Hexagonal Y6AlTe2 from first principles

The starting structure is a calculated one from the Alexandria database (agm002250687).

The geometry is from r2SCAN (our DFT code, 500 eV cutoff) under symmetry constraints. Single-point runs followed with the hybrid HSE06 (our DFT code). Values from PBEsol (our DFT code) and the machine-learned potential PET-OMat-S follow a separate relaxation.

Computing times, on virtual CPUs of a shared AMD EPYC server
Method | k-points | One run
r2SCAN (our DFT code) | 5×5×8 | 80 s on 1 CPU
r2SCAN (VASP) | 5×5×8 | not given
PBEsol (our DFT code) | 5×5×8 | 43 s on 1 CPU
r2SCAN+SOC (our DFT code) | 5×5×8 | 2 min on 2 CPUs
HSE06 (our DFT code) | 5×5×8 | 61 s on 8 CPUs
HISS (our DFT code) | 5×5×8 | 73 s on 8 CPUs
PET-OMat-S | n/a | under 1 s on 1 CPU
One run is the wall time to compute the 9-atom cell from scratch, at fixed geometry with those k-points, plus any analysis of its bands, orbitals and charges, which differs between methods.

HSE06 tends to make a metal's bands too wide and its moments too large, so a GGA is often nearer to measurement. The density of states is a broadened average over interpolated bands, and can be 20% or more from the value at the Fermi level itself.

Hexagonal, P-62m (No. 189), with a = 8.297 Å, c = 4.267 Å
Al 1a (0, 0, 0)
Y 3f (0, 0.4027, 0), 3g (0, 0.7561, 1/2)
Te 2d (1/3, 2/3, 1/2)

Property | r2SCAN | HSE06 | PBEsol | PET-OMat-S
Formation energy (eV/atom) | −0.804 | n/a | −0.729 | −0.707
Volume per atom (Å³) | 28.26 | n/a | 26.97 | 28.05
Bulk modulus (GPa) | n/a | n/a | 59 | 55
Density of states at E_F (states/eV per atom) | 1.39 | 1.03 | 1.65 | n/a
Shear modulus (GPa) | n/a | n/a | 29 | 27
Debye temperature from elasticity (K) | n/a | n/a | 253 | 245
Highest phonon at Γ (cm⁻¹) | n/a | n/a | 309 | 297

It has no band gap in r2SCAN, and the states at the Fermi level are mainly Y d. It has none in HSE06 or HISS either.

At 0 K, PBEsol finds no imaginary vibration at the zone centre.